Computed properties of Mg4NSbI2 (I-4m2)

This crystal was built from Mg4NPCl2 (I-4m2; itself made from Mg2NF by substitution) by replacing P by Sb, then replacing Cl by I.

VASP relaxed the cell in PBEsol, with PBE PAW potentials (N, Mg, Sb, I), a 520 eV cutoff, Gaussian smearing of 0.1 eV. That geometry also served for MS2 (VASP). A copy was also relaxed with the machine-learned potential SevenNet-0.

Computing times, on virtual CPUs of a shared server
Method | k-points | One run
PBEsol (VASP) | 8×8×8 | 2.8 min on 1 CPU
MS2 (VASP) | 8×8×8 | 3.8 min on 2 CPUs
SevenNet-0 | n/a | under 1 s on 1 CPU
One run is the wall time to compute the 8-atom cell from scratch, at fixed geometry with those k-points, plus any analysis of its bands, orbitals and charges, which differs between methods.

A machine-learned potential finds that this structure, once disturbed, distorts and gains at least 231 meV per atom. The density of states is a broadened average over interpolated bands, and can be 20% or more from the value at the Fermi level itself. The orbitals' densities at the program's own Fermi level add up to more than the PBEsol density of states. Two such values in three are over 10% too low, and some by half. Spin-orbit coupling is left out of the properties listed below, though the crystal holds I. The formation energy's elemental references include the I2 molecule.

The crystal is tetragonal, I-4m2 (No. 119), with a = 5.555 Å, c = 12.094 Å. Its sites are N 2d (1/2, 0, 1/4); Mg 4e (0, 0, 0.2304), 4f (1/2, 0, 0.0857); Sb 2a (0, 0, 0); I 2b (0, 0, 1/2), 2c (0, 1/2, 1/4).

Property | PBEsol | SevenNet-0 | MS2
Band gap (eV) | 0.00 | n/a | 0.17
Formation energy (eV/atom) | −0.514 | −0.498 | n/a
Volume per atom (Å³) | 23.33 | 24.73 | n/a
Density of states at E_F (states/eV per atom) | 0.04 | n/a | n/a

It has no band gap in PBEsol.

At 0 K, SevenNet-0 finds it unstable, with imaginary vibration at the zone centre (down to 305i cm⁻¹).